Sc3Br2ClI6 (Cm)

This crystal was derived from AlBrI2 (Cm) by replacing Al by Sc, then replacing 33.3% of the Br by Cl in an ordered pattern.

Method
r2SCAN+D3(BJ): meta-GGA DFT (our DFT code), gave the structure
HSE06+D3(BJ): hybrid DFT (our DFT code), relaxed for itself

Computing times, on virtual CPUs of a shared AMD EPYC server
Method | k-points | One run
r2SCAN+D3(BJ) (our DFT code) | 5×3×3 | 2.1 min on 1 CPU
r2SCAN+D3(BJ) (VASP) | 5×3×3 | not given
r2SCAN (GPAW) | 5×3×3 | not given
DD-r2SCANH (VASP) | 3×2×2 | not given
HSE06+D3(BJ) (our DFT code) | 3×2×2 | 93 s on 2 CPUs
One run is the wall time to compute the 12-atom cell from scratch, at fixed geometry with those k-points, plus any analysis of its bands, orbitals and charges, which differs between methods. One run of DD-r2SCANH (VASP) leaves out the run for its permittivity. Semilocal runs correct the energies, forces and stresses of HSE06+D3(BJ) (our DFT code) for a coarse k-mesh, and a single run's time leaves them out.

Spin-orbit coupling is left out of the properties listed below, though the crystal holds I. The formation energy's elemental references include the Br2 molecule and the I2 molecule. HSE06+D3(BJ) (our DFT code): In tests on layered crystals, this functional made a layer's own lattice about 1% too small, and put the layers about 3% too close. The HSE06+D3(BJ) k-mesh is coarse, which can put its gap about 0.05 eV off.

Structure
The crystal is monoclinic (Cm). Its primitive cell in extended XYZ format, in Å:
12
Lattice="-2.5469 0 5.5848 -6.9459 -6.6084 0.0934 6.9459 -6.6084 -0.0934" pbc="T T T"
Sc -6.903 -6.608 0.207
Sc -0.023 -4.405 0.122
Sc -0.023 -8.812 0.122
Cl -7.22 -6.608 5.367
Br -0.191 -4.394 5.264
Br -0.191 -8.823 5.264
I -3.953 -4.41 3.456
I -3.953 -8.806 3.456
I 3.027 -6.608 3.372
I -0.793 -11.027 1.693
I -0.793 -2.19 1.693
I -0.812 -6.608 1.699

Properties
Property | r2SCAN+D3(BJ) | HSE06+D3(BJ)
Band gap (eV) | 2.67 | 3.36
Formation energy (eV/atom) | −1.671 | −1.676
Volume per atom (Å³) | 42.46 | 39.68
Bulk modulus (GPa) | n/a | 10

In r2SCAN+D3(BJ) the gap is nearly direct in this ordered cell; the valence edge is mainly I p; the conduction edge is mainly Sc d. The hybrid DD-r2SCANH in the program VASP disagrees on the band gap, giving 4.66 eV. Local-orbital LDA in the program SIESTA disagrees on the volume per atom, giving 36.70 Å³.

Stability
At 0 K, r2SCAN+D3(BJ) finds no imaginary vibration at the zone centre, though the machine-learned potential PET-OMat-S+D3(BJ) finds almost no stiffness against one strain.